Co2PtAl3 (P4/mmm)

The starting structure is a calculated one from the Alexandria database (agm002327380).

Structure relaxed by r2SCAN in the program VASP. Relaxed separately: the hybrid HSE06 (VASP) and PBEsol (GPAW).

Computing times, on virtual CPUs of a shared Intel Xeon server
Method | k-points | One run
r2SCAN (VASP) | 12×12×4 | not given
r2SCAN (GPAW) | 12×12×4 | 2.5 min on 4 CPUs
PBEsol (GPAW) | 12×12×4 | 1.9 min on 2 CPUs
TPSS (VASP) | 12×12×4 | not given
mBEEF (VASP) | 12×12×4 | not given
HSE12 (VASP) | 10×10×4 | not given
HSE06 (VASP) | 10×10×4 | not given
PBEsol+DMFT (w2dynamics) | 16×16×6 | not given
One run is the wall time to compute the 6-atom cell from scratch, at fixed geometry with those k-points, plus any analysis of its bands, orbitals and charges, which differs between methods. HSE12 (VASP) takes its exact exchange from every second k-point along each axis. HSE06 (VASP) takes its exact exchange from every second k-point along each axis. DMFT's k-points and times are for primitive cells, which can have fewer atoms, and one run covers its bands and all the iterations of its loop.

The properties listed below are for a state with no moment on Co. HSE06 tends to make a metal's bands too wide and its moments too large, so a GGA is often nearer to measurement. The density of states is a broadened average over interpolated bands, and can be 20% or more from the value at the Fermi level itself.

The crystal is tetragonal (P4/mmm). Its primitive cell in JSON:
{"lattice_angstrom": [[2.8013, 0.0, 0.0], [0.0, 2.8013, 0.0], [0.0, 0.0, 9.406]], "species": ["Al", "Al", "Al", "Co", "Co", "Pt"], "fractional": [[0.5, 0.5, 0.5], [0.5, 0.5, 0.1917], [0.5, 0.5, 0.8083], [0.0, 0.0, 0.3452], [0.0, 0.0, 0.6548], [0.0, 0.0, 0.0]]}

Property | r2SCAN | HSE06 | PBEsol
Formation energy (eV/atom) | −0.694 | −0.664 | −0.705
Volume per atom (Å³) | 12.30 | 12.20 | 12.36
Bulk modulus (GPa) | 202 | n/a | 197
Density of states at E_F (states/eV per atom) | 0.29 | 0.16 | 0.33
Shear modulus (GPa) | 108 | n/a | 99

It has no band gap in r2SCAN, and the states at the Fermi level are mainly Co d. It has none in HSE12 or HSE06 either. The machine-learned potential SevenNet-l3i5 disagrees on the shear modulus, giving 53 GPa. The force field EAM has no result, as it relaxes the crystal to another structure. Dynamical mean-field theory (PBEsol+DMFT in w2dynamics; U = 7.3 eV and J = 0.88 eV on Co d) describes the paramagnet at 600 K. Such results depend on U and J. The paramagnet is a Fermi liquid. It has a mass enhancement of 1.3 and no large unscreened d moment.

At 0 K, PBEsol finds no imaginary vibration at the zone centre, though the machine-learned potential SevenNet-l3i5 finds a vibration that is very soft or unstable.